Relaxed structures: WMoSiGe3

In WMoSiGe3, every Mo atom was replaced by Ti, V or Ru. Each began in the structure of WMoSiGe3, and the atoms and the lattice relaxed within its symmetry.

WMoSiGe3 (Amm2), relaxed in optB86b-vdW (VASP):
{"group": "Amm2", "cell": {"a": 4.675, "b": 4.681, "c": 8.188}, "sites": [["Ge", "2a", 0, 0, 0.6632], ["Ge", "2b", 0.5, 0, 0.1637], ["Ge", "2b", 0.5, 0, 0.8368], ["Mo", "2a", 0, 0, 0.0004], ["Si", "2a", 0, 0, 0.3406], ["W", "2b", 0.5, 0, 0.4954]]}

WMoSiGe3 (Amm2), relaxed in LAK (VASP):
{"group": "Amm2", "cell": {"a": 4.69, "b": 4.696, "c": 8.138}, "sites": [["Ge", "2a", 0, 0, 0.6628], ["Ge", "2b", 0.5, 0, 0.1639], ["Ge", "2b", 0.5, 0, 0.8366], ["Mo", "2a", 0, 0, 0], ["Si", "2a", 0, 0, 0.341], ["W", "2b", 0.5, 0, 0.4957]]}

WTiSiGe3 (Amm2), relaxed in PBEsol (our DFT code):
{"group": "Amm2", "cell": {"a": 4.629, "b": 4.658, "c": 8.221}, "sites": [["Ge", "2a", 0, 0, 0.6658], ["Ge", "2b", 0.5, 0, 0.1637], ["Ge", "2b", 0.5, 0, 0.8372], ["Si", "2a", 0, 0, 0.3364], ["Ti", "2a", 0, 0, 0.0001], ["W", "2b", 0.5, 0, 0.4967]]}

WTiSiGe3 (Amm2), relaxed in optB86b-vdW (VASP):
{"group": "Amm2", "cell": {"a": 4.676, "b": 4.708, "c": 8.314}, "sites": [["Ge", "2a", 0, 0, 0.6652], ["Ge", "2b", 0.5, 0, 0.163], ["Ge", "2b", 0.5, 0, 0.8379], ["Si", "2a", 0, 0, 0.338], ["Ti", "2a", 0, 0, 0.9999], ["W", "2b", 0.5, 0, 0.4959]]}

WTiSiGe3 (Amm2), relaxed in LAK (VASP):
{"group": "Amm2", "cell": {"a": 4.685, "b": 4.716, "c": 8.264}, "sites": [["Ge", "2a", 0, 0, 0.6661], ["Ge", "2b", 0.5, 0, 0.1639], ["Ge", "2b", 0.5, 0, 0.837], ["Si", "2a", 0, 0, 0.3371], ["Ti", "2a", 0, 0, 0], ["W", "2b", 0.5, 0, 0.4959]]}

WVSiGe3 (Amm2), relaxed in PBEsol (our DFT code):
{"group": "Amm2", "cell": {"a": 4.586, "b": 4.602, "c": 8.08}, "sites": [["Ge", "2a", 0, 0, 0.6644], ["Ge", "2b", 0.5, 0, 0.1627], ["Ge", "2b", 0.5, 0, 0.8382], ["Si", "2a", 0, 0, 0.3381], ["V", "2a", 0, 0, 0], ["W", "2b", 0.5, 0, 0.4967]]}

WVSiGe3 (Amm2), relaxed in optB86b-vdW (VASP):
{"group": "Amm2", "cell": {"a": 4.634, "b": 4.651, "c": 8.179}, "sites": [["Ge", "2a", 0, 0, 0.6639], ["Ge", "2b", 0.5, 0, 0.1622], ["Ge", "2b", 0.5, 0, 0.8387], ["Si", "2a", 0, 0, 0.3397], ["V", "2a", 0, 0, 0.9996], ["W", "2b", 0.5, 0, 0.4959]]}

WVSiGe3 (Amm2), relaxed in LAK (VASP):
{"group": "Amm2", "cell": {"a": 4.639, "b": 4.655, "c": 8.125}, "sites": [["Ge", "2a", 0, 0, 0.6643], ["Ge", "2b", 0.5, 0, 0.1628], ["Ge", "2b", 0.5, 0, 0.8383], ["Si", "2a", 0, 0, 0.3394], ["V", "2a", 0, 0, 0.9992], ["W", "2b", 0.5, 0, 0.4961]]}

WRuSiGe3 (Amm2), unstable to distortion according to a learned potential, relaxed in PBEsol (our DFT code):
{"group": "Amm2", "cell": {"a": 4.614, "b": 4.605, "c": 8.17}, "sites": [["Ge", "2a", 0, 0, 0.3377], ["Ge", "2b", 0.5, 0, 0.1659], ["Ge", "2b", 0.5, 0, 0.834], ["Ru", "2a", 0, 0, 0.0019], ["Si", "2a", 0, 0, 0.6564], ["W", "2b", 0.5, 0, 0.5041]]}

WRuSiGe3 (Amm2), unstable to distortion according to a learned potential, relaxed in optB86b-vdW (VASP):
{"group": "Amm2", "cell": {"a": 4.658, "b": 4.646, "c": 8.299}, "sites": [["Ge", "2a", 0, 0, 0.3379], ["Ge", "2b", 0.5, 0, 0.1649], ["Ge", "2b", 0.5, 0, 0.8348], ["Ru", "2a", 0, 0, 0.0032], ["Si", "2a", 0, 0, 0.6542], ["W", "2b", 0.5, 0, 0.505]]}

WRuSiGe3 (Amm2), unstable to distortion according to a learned potential, relaxed in LAK (VASP):
{"group": "Amm2", "cell": {"a": 4.686, "b": 4.689, "c": 8.153}, "sites": [["Ge", "2a", 0, 0, 0.6622], ["Ge", "2b", 0.5, 0, 0.1659], ["Ge", "2b", 0.5, 0, 0.8338], ["Ru", "2a", 0, 0, 0.9989], ["Si", "2a", 0, 0, 0.3441], ["W", "2b", 0.5, 0, 0.4951]]}
